Relaxed structures: Ga2Al4N3Sb3

Hydrostatic pressure was applied to Ga2Al4N3Sb3. The atoms and the lattice relaxed at each pressure.

Ga2Al4N3Sb3 (P3m1), unstable to distortion according to a learned potential, relaxed in rVV10:
{"group": "P3m1", "cell": {"a": 3.181, "c": 25.337}, "sites": [["Al", "1a", 0, 0, 0.445], ["Al", "1a", 0, 0, 0.8934], ["Al", "1c", "2/3", "1/3", 0.3473], ["Al", "1c", "2/3", "1/3", 0.6669], ["Ga", "1a", 0, 0, 0.2426], ["Ga", "1c", "2/3", "1/3", 0.9975], ["N", "1a", 0, 0, 0.328], ["N", "1a", 0, 0, 0.9682], ["N", "1c", "2/3", "1/3", 0.4252], ["Sb", "1a", 0, 0, 0.5576], ["Sb", "1c", "2/3", "1/3", 0.1051], ["Sb", "1c", "2/3", "1/3", 0.7833]]}

Ga2Al4N3Sb3 (P3m1), at 0.5 GPa, relaxed in r2SCAN+rVV10:
{"group": "P3m1", "cell": {"a": 3.117, "c": 24.797}, "sites": [["Al", "1a", 0, 0, 0.4459], ["Al", "1a", 0, 0, 0.8925], ["Al", "1c", "2/3", "1/3", 0.3468], ["Al", "1c", "2/3", "1/3", 0.6678], ["Ga", "1a", 0, 0, 0.2426], ["Ga", "1c", "2/3", "1/3", 0.9975], ["N", "1a", 0, 0, 0.3265], ["N", "1a", 0, 0, 0.9682], ["N", "1c", "2/3", "1/3", 0.4251], ["Sb", "1a", 0, 0, 0.5587], ["Sb", "1c", "2/3", "1/3", 0.1052], ["Sb", "1c", "2/3", "1/3", 0.7831]]}

Ga2Al4N3Sb3 (P3m1), at 0.5 GPa, relaxed in rVV10:
{"group": "P3m1", "cell": {"a": 3.175, "c": 25.224}, "sites": [["Al", "1a", 0, 0, 0.4449], ["Al", "1a", 0, 0, 0.8934], ["Al", "1c", "2/3", "1/3", 0.3469], ["Al", "1c", "2/3", "1/3", 0.667], ["Ga", "1a", 0, 0, 0.2417], ["Ga", "1c", "2/3", "1/3", 0.998], ["N", "1a", 0, 0, 0.3274], ["N", "1a", 0, 0, 0.9684], ["N", "1c", "2/3", "1/3", 0.425], ["Sb", "1a", 0, 0, 0.5578], ["Sb", "1c", "2/3", "1/3", 0.1059], ["Sb", "1c", "2/3", "1/3", 0.7835]]}

Ga2Al4N3Sb3 (P3m1), at 1 GPa, relaxed in r2SCAN+rVV10:
{"group": "P3m1", "cell": {"a": 3.112, "c": 24.697}, "sites": [["Al", "1a", 0, 0, 0.4459], ["Al", "1a", 0, 0, 0.8924], ["Al", "1c", "2/3", "1/3", 0.3465], ["Al", "1c", "2/3", "1/3", 0.6679], ["Ga", "1a", 0, 0, 0.242], ["Ga", "1c", "2/3", "1/3", 0.9977], ["N", "1a", 0, 0, 0.3261], ["N", "1a", 0, 0, 0.9683], ["N", "1c", "2/3", "1/3", 0.425], ["Sb", "1a", 0, 0, 0.559], ["Sb", "1c", "2/3", "1/3", 0.1058], ["Sb", "1c", "2/3", "1/3", 0.7834]]}

Ga2Al4N3Sb3 (P3m1), at 1 GPa, relaxed in rVV10:
{"group": "P3m1", "cell": {"a": 3.169, "c": 25.122}, "sites": [["Al", "1a", 0, 0, 0.4449], ["Al", "1a", 0, 0, 0.8934], ["Al", "1c", "2/3", "1/3", 0.3465], ["Al", "1c", "2/3", "1/3", 0.6671], ["Ga", "1a", 0, 0, 0.241], ["Ga", "1c", "2/3", "1/3", 0.9983], ["N", "1a", 0, 0, 0.3269], ["N", "1a", 0, 0, 0.9686], ["N", "1c", "2/3", "1/3", 0.4249], ["Sb", "1a", 0, 0, 0.558], ["Sb", "1c", "2/3", "1/3", 0.1066], ["Sb", "1c", "2/3", "1/3", 0.7838]]}

Ga2Al4N3Sb3 (P3m1), at 1.5 GPa, relaxed in r2SCAN+rVV10:
{"group": "P3m1", "cell": {"a": 3.108, "c": 24.606}, "sites": [["Al", "1a", 0, 0, 0.4459], ["Al", "1a", 0, 0, 0.8923], ["Al", "1c", "2/3", "1/3", 0.3462], ["Al", "1c", "2/3", "1/3", 0.668], ["Ga", "1a", 0, 0, 0.2414], ["Ga", "1c", "2/3", "1/3", 0.9979], ["N", "1a", 0, 0, 0.3258], ["N", "1a", 0, 0, 0.9683], ["N", "1c", "2/3", "1/3", 0.425], ["Sb", "1a", 0, 0, 0.5592], ["Sb", "1c", "2/3", "1/3", 0.1063], ["Sb", "1c", "2/3", "1/3", 0.7837]]}

Ga2Al4N3Sb3 (P3m1), at 1.5 GPa, relaxed in rVV10:
{"group": "P3m1", "cell": {"a": 3.163, "c": 25.032}, "sites": [["Al", "1a", 0, 0, 0.4449], ["Al", "1a", 0, 0, 0.8933], ["Al", "1c", "2/3", "1/3", 0.3461], ["Al", "1c", "2/3", "1/3", 0.6672], ["Ga", "1a", 0, 0, 0.2405], ["Ga", "1c", "2/3", "1/3", 0.9986], ["N", "1a", 0, 0, 0.3265], ["N", "1a", 0, 0, 0.9688], ["N", "1c", "2/3", "1/3", 0.4247], ["Sb", "1a", 0, 0, 0.5582], ["Sb", "1c", "2/3", "1/3", 0.1071], ["Sb", "1c", "2/3", "1/3", 0.784]]}

Ga2Al4N3Sb3 (P3m1), at 2 GPa, relaxed in r2SCAN+rVV10:
{"group": "P3m1", "cell": {"a": 3.103, "c": 24.521}, "sites": [["Al", "1a", 0, 0, 0.4459], ["Al", "1a", 0, 0, 0.8922], ["Al", "1c", "2/3", "1/3", 0.3459], ["Al", "1c", "2/3", "1/3", 0.6681], ["Ga", "1a", 0, 0, 0.2408], ["Ga", "1c", "2/3", "1/3", 0.9982], ["N", "1a", 0, 0, 0.3254], ["N", "1a", 0, 0, 0.9684], ["N", "1c", "2/3", "1/3", 0.4249], ["Sb", "1a", 0, 0, 0.5594], ["Sb", "1c", "2/3", "1/3", 0.1068], ["Sb", "1c", "2/3", "1/3", 0.7839]]}

Ga2Al4N3Sb3 (P3m1), at 2 GPa, relaxed in rVV10:
{"group": "P3m1", "cell": {"a": 3.158, "c": 24.944}, "sites": [["Al", "1a", 0, 0, 0.4449], ["Al", "1a", 0, 0, 0.8933], ["Al", "1c", "2/3", "1/3", 0.3458], ["Al", "1c", "2/3", "1/3", 0.6673], ["Ga", "1a", 0, 0, 0.2399], ["Ga", "1c", "2/3", "1/3", 0.9989], ["N", "1a", 0, 0, 0.3261], ["N", "1a", 0, 0, 0.9689], ["N", "1c", "2/3", "1/3", 0.4246], ["Sb", "1a", 0, 0, 0.5583], ["Sb", "1c", "2/3", "1/3", 0.1076], ["Sb", "1c", "2/3", "1/3", 0.7841]]}
